Ba2MnZnO2SeS (P3m1)

Ba2MnZnO2SeS was derived from Sr2MnZnO2S2 (P3m1) by making a 2 + 2 superlattice of S and Se (0001) planes, then replacing Sr by Ba.

How was it computed?
We optimised the atoms and lattice with plane-wave HSE06 in VASP, keeping the symmetry. For comparison we relaxed it with r2SCAN (VASP).

Computing times, on virtual CPUs of a shared Intel Xeon server
Method | k-points | One run
HSE06 (VASP) | 3×3×1 | not given
r2SCAN (VASP) | 7×7×1 | not given
PBEsol+DMFT (w2dynamics) | 10×10×2 | 18 min on 8 CPUs
One run is the wall time to compute the 16-atom cell from scratch, at fixed geometry with those k-points, plus any analysis of its bands, orbitals and charges, which differs between methods. Semilocal runs correct the energies, forces and stresses of HSE06 (VASP) for a coarse k-mesh, and a single run's time leaves them out. DMFT's k-points and times are for primitive cells, which can have fewer atoms, and one run covers its bands and all the iterations of its loop.

The formation energy's elemental references include antiferromagnetic fcc Mn and the S8 molecule. The HSE06 k-mesh is coarse, which can put its gap about 0.1 eV off. Bulk Ba2MnZnO2SeS was computed with parallel spins. At its relaxed geometry under PBEsol, one antiparallel start ends within 15 meV per magnetic atom, so the true order is left open.

Where are the atoms?
Trigonal, P3m1 (No. 156), with a = 4.157 Å, c = 24.434 Å
O 1c (2/3, 1/3, 0.0305), 1c (2/3, 1/3, 0.5410), 1c (2/3, 1/3, 0.2836), 1c (2/3, 1/3, 0.7841)
Se 1a (0, 0, 0.1448), 1b (1/3, 2/3, 0.4030)
S 1a (0, 0, 0.6500), 1b (1/3, 2/3, 0.8964)
Mn 1c (2/3, 1/3, 0.3631), 1c (2/3, 1/3, 0.8635)
Zn 1c (2/3, 1/3, 0.1081), 1c (2/3, 1/3, 0.6184)
Ba 1a (0, 0, 0.5074), 1a (0, 0, 0.9968), 1b (1/3, 2/3, 0.2492), 1b (1/3, 2/3, 0.7498)

What is known of its stability?
At 0 K, the machine-learned potential MACE-MPA-0 finds no imaginary vibration in a supercell of 64 atoms.

What does the calculation predict?
Band gap (eV): HSE06 gives 1.99, r2SCAN gives 1.04
Formation energy (eV/atom): HSE06 gives −1.985, r2SCAN gives −2.055
Spin moment per atom (μB): HSE06 gives 0.62, r2SCAN gives 0.62
Volume per atom (Å³): HSE06 gives 22.85, r2SCAN gives 22.72

In HSE06 the valence edge is mainly Se p and Mn d; the conduction edge is mainly Zn s and S s. In GPAW, PBEsol gives a band gap of 0.24 eV (while in VASP it gives 0.32 eV). PBEsol in the program VASP disagrees on the band gap, giving 0.32 eV. SOGGA typically makes a semiconductor's gap 1.2 eV too narrow. SOGGA in the program VASP disagrees on the band gap, giving 0.38 eV. Dynamical mean-field theory (PBEsol+DMFT in w2dynamics; U = 6.8 eV and J = 0.76 eV on Mn d; a static U of 8 eV on O p and 3 eV on S p and 3 eV on Se p) describes the paramagnet at 600 K. Such results depend on U and J, and a gap is typically 0.6 eV off. The paramagnet is an insulator, whose gap is set by a wide band with few states. It has a gap of about 1.7 eV and unscreened d moments of up to 4.8 μB.